Relaxed structures: MnFe3

Biaxial strain was applied to MnFe3 in the (010) plane. Positive strain is tensile. Indices refer to the conventional cell of the ordered crystal (Pmm2). On the hexagonal axes of the simpler crystal in which Mn and Fe aren't told apart, (010) is of the type {0001}. The atoms and the rest of the lattice relaxed, so that the only stress is the imposed one.

MnFe3 (Pmm2), relaxed in PBE (GPAW):
{"group": "Pmm2", "cell": {"a": 2.477, "b": 3.919, "c": 4.286}, "sites": [["Fe", "1b", 0, 0.5, 0.3319], ["Fe", "1c", 0.5, 0, 0.1696], ["Fe", "1d", 0.5, 0.5, 0.8342], ["Mn", "1a", 0, 0, 0.6643]]}

MnFe3 (Pmm2), relaxed in r2SCAN (VASP):
{"group": "Pmm2", "cell": {"a": 2.444, "b": 3.862, "c": 4.226}, "sites": [["Fe", "1b", 0, 0.5, 0.3314], ["Fe", "1c", 0.5, 0, 0.1702], ["Fe", "1d", 0.5, 0.5, 0.8343], ["Mn", "1a", 0, 0, 0.6641]]}

MnFe3 (Pmm2), relaxed in PW91 (SIESTA):
{"group": "Pmm2", "cell": {"a": 2.469, "b": 3.905, "c": 4.266}, "sites": [["Fe", "1b", 0, 0.5, 0.3309], ["Fe", "1c", 0.5, 0, 0.1703], ["Fe", "1d", 0.5, 0.5, 0.8346], ["Mn", "1a", 0, 0, 0.6643]]}

MnFe3 (Pmm2), -1.6% biaxial strain in the (010) plane, relaxed in PBEsol (Quantum ESPRESSO):
{"group": "Pmm2", "cell": {"a": 2.399, "b": 3.887, "c": 4.15}, "sites": [["Fe", "1b", 0, 0.5, 0.3314], ["Fe", "1c", 0.5, 0, 0.1693], ["Fe", "1d", 0.5, 0.5, 0.8344], ["Mn", "1a", 0, 0, 0.6649]]}

MnFe3 (Pmm2), -1.6% biaxial strain in the (010) plane, relaxed in PBE (GPAW):
{"group": "Pmm2", "cell": {"a": 2.437, "b": 3.95, "c": 4.217}, "sites": [["Fe", "1b", 0, 0.5, 0.3319], ["Fe", "1c", 0.5, 0, 0.1692], ["Fe", "1d", 0.5, 0.5, 0.8342], ["Mn", "1a", 0, 0, 0.6648]]}

MnFe3 (Pmm2), -1.6% biaxial strain in the (010) plane, relaxed in r2SCAN (VASP):
{"group": "Pmm2", "cell": {"a": 2.405, "b": 3.893, "c": 4.159}, "sites": [["Fe", "1b", 0, 0.5, 0.3314], ["Fe", "1c", 0.5, 0, 0.1698], ["Fe", "1d", 0.5, 0.5, 0.8343], ["Mn", "1a", 0, 0, 0.6646]]}

MnFe3 (Pmm2), -1.6% biaxial strain in the (010) plane, relaxed in PW91 (SIESTA):
{"group": "Pmm2", "cell": {"a": 2.43, "b": 3.934, "c": 4.198}, "sites": [["Fe", "1b", 0, 0.5, 0.3299], ["Fe", "1c", 0.5, 0, 0.1709], ["Fe", "1d", 0.5, 0.5, 0.8339], ["Mn", "1a", 0, 0, 0.6653]]}

MnFe3 (Pmm2), -0.8% biaxial strain in the (010) plane, relaxed in PBEsol (Quantum ESPRESSO):
{"group": "Pmm2", "cell": {"a": 2.418, "b": 3.872, "c": 4.184}, "sites": [["Fe", "1b", 0, 0.5, 0.3314], ["Fe", "1c", 0.5, 0, 0.1695], ["Fe", "1d", 0.5, 0.5, 0.8344], ["Mn", "1a", 0, 0, 0.6647]]}

MnFe3 (Pmm2), -0.8% biaxial strain in the (010) plane, relaxed in PBE (GPAW):
{"group": "Pmm2", "cell": {"a": 2.457, "b": 3.935, "c": 4.251}, "sites": [["Fe", "1b", 0, 0.5, 0.3319], ["Fe", "1c", 0.5, 0, 0.1694], ["Fe", "1d", 0.5, 0.5, 0.8342], ["Mn", "1a", 0, 0, 0.6645]]}

MnFe3 (Pmm2), -0.8% biaxial strain in the (010) plane, relaxed in r2SCAN (VASP):
{"group": "Pmm2", "cell": {"a": 2.425, "b": 3.878, "c": 4.192}, "sites": [["Fe", "1b", 0, 0.5, 0.3314], ["Fe", "1c", 0.5, 0, 0.17], ["Fe", "1d", 0.5, 0.5, 0.8343], ["Mn", "1a", 0, 0, 0.6643]]}

MnFe3 (Pmm2), -0.8% biaxial strain in the (010) plane, relaxed in PW91 (SIESTA):
{"group": "Pmm2", "cell": {"a": 2.45, "b": 3.918, "c": 4.232}, "sites": [["Fe", "1b", 0, 0.5, 0.3319], ["Fe", "1c", 0.5, 0, 0.1698], ["Fe", "1d", 0.5, 0.5, 0.834], ["Mn", "1a", 0, 0, 0.6643]]}

MnFe3 (Pmm2), +0.8% biaxial strain in the (010) plane, relaxed in PBEsol (Quantum ESPRESSO):
{"group": "Pmm2", "cell": {"a": 2.457, "b": 3.842, "c": 4.251}, "sites": [["Fe", "1b", 0, 0.5, 0.3313], ["Fe", "1c", 0.5, 0, 0.17], ["Fe", "1d", 0.5, 0.5, 0.8345], ["Mn", "1a", 0, 0, 0.6642]]}

MnFe3 (Pmm2), +0.8% biaxial strain in the (010) plane, relaxed in PBE (GPAW):
{"group": "Pmm2", "cell": {"a": 2.496, "b": 3.904, "c": 4.32}, "sites": [["Fe", "1b", 0, 0.5, 0.3319], ["Fe", "1c", 0.5, 0, 0.1699], ["Fe", "1d", 0.5, 0.5, 0.8342], ["Mn", "1a", 0, 0, 0.664]]}

MnFe3 (Pmm2), +0.8% biaxial strain in the (010) plane, relaxed in r2SCAN (VASP):
{"group": "Pmm2", "cell": {"a": 2.464, "b": 3.846, "c": 4.26}, "sites": [["Fe", "1b", 0, 0.5, 0.3314], ["Fe", "1c", 0.5, 0, 0.1704], ["Fe", "1d", 0.5, 0.5, 0.8343], ["Mn", "1a", 0, 0, 0.6638]]}

MnFe3 (Pmm2), +0.8% biaxial strain in the (010) plane, relaxed in PW91 (SIESTA):
{"group": "Pmm2", "cell": {"a": 2.489, "b": 3.889, "c": 4.3}, "sites": [["Fe", "1b", 0, 0.5, 0.3308], ["Fe", "1c", 0.5, 0, 0.1719], ["Fe", "1d", 0.5, 0.5, 0.8329], ["Mn", "1a", 0, 0, 0.6644]]}

MnFe3 (Pmm2), +1.6% biaxial strain in the (010) plane, relaxed in PBEsol (Quantum ESPRESSO):
{"group": "Pmm2", "cell": {"a": 2.477, "b": 3.827, "c": 4.285}, "sites": [["Fe", "1b", 0, 0.5, 0.3313], ["Fe", "1c", 0.5, 0, 0.1702], ["Fe", "1d", 0.5, 0.5, 0.8345], ["Mn", "1a", 0, 0, 0.664]]}

MnFe3 (Pmm2), +1.6% biaxial strain in the (010) plane, relaxed in PBE (GPAW):
{"group": "Pmm2", "cell": {"a": 2.516, "b": 3.888, "c": 4.354}, "sites": [["Fe", "1b", 0, 0.5, 0.332], ["Fe", "1c", 0.5, 0, 0.1702], ["Fe", "1d", 0.5, 0.5, 0.8341], ["Mn", "1a", 0, 0, 0.6638]]}

MnFe3 (Pmm2), +1.6% biaxial strain in the (010) plane, relaxed in r2SCAN (VASP):
{"group": "Pmm2", "cell": {"a": 2.483, "b": 3.83, "c": 4.294}, "sites": [["Fe", "1b", 0, 0.5, 0.3315], ["Fe", "1c", 0.5, 0, 0.1707], ["Fe", "1d", 0.5, 0.5, 0.8342], ["Mn", "1a", 0, 0, 0.6636]]}

MnFe3 (Pmm2), +1.6% biaxial strain in the (010) plane, relaxed in PW91 (SIESTA):
{"group": "Pmm2", "cell": {"a": 2.509, "b": 3.874, "c": 4.334}, "sites": [["Fe", "1b", 0, 0.5, 0.3316], ["Fe", "1c", 0.5, 0, 0.1707], ["Fe", "1d", 0.5, 0.5, 0.8344], ["Mn", "1a", 0, 0, 0.6634]]}

MnFe3 (Pmm2), +1.6% biaxial strain in the (010) plane, other dimensions held, relaxed in PBEsol (Quantum ESPRESSO):
{"group": "Pmm2", "cell": {"a": 2.477, "b": 3.857, "c": 4.285}, "sites": [["Fe", "1b", 0, 0.5, 0.3313], ["Fe", "1c", 0.5, 0, 0.1702], ["Fe", "1d", 0.5, 0.5, 0.8345], ["Mn", "1a", 0, 0, 0.664]]}

MnFe3 (Pmm2), +1.6% biaxial strain in the (010) plane, other dimensions held, relaxed in PBE (GPAW):
{"group": "Pmm2", "cell": {"a": 2.516, "b": 3.919, "c": 4.354}, "sites": [["Fe", "1b", 0, 0.5, 0.3319], ["Fe", "1c", 0.5, 0, 0.1701], ["Fe", "1d", 0.5, 0.5, 0.8341], ["Mn", "1a", 0, 0, 0.6638]]}

MnFe3 (Pmm2), +1.6% biaxial strain in the (010) plane, other dimensions held, relaxed in r2SCAN (VASP):
{"group": "Pmm2", "cell": {"a": 2.483, "b": 3.862, "c": 4.294}, "sites": [["Fe", "1b", 0, 0.5, 0.3315], ["Fe", "1c", 0.5, 0, 0.1707], ["Fe", "1d", 0.5, 0.5, 0.8343], ["Mn", "1a", 0, 0, 0.6636]]}

MnFe3 (Pmm2), +1.6% biaxial strain in the (010) plane, other dimensions held, relaxed in PW91 (SIESTA):
{"group": "Pmm2", "cell": {"a": 2.509, "b": 3.904, "c": 4.334}, "sites": [["Fe", "1b", 0, 0.5, 0.3318], ["Fe", "1c", 0.5, 0, 0.1693], ["Fe", "1d", 0.5, 0.5, 0.835], ["Mn", "1a", 0, 0, 0.6639]]}
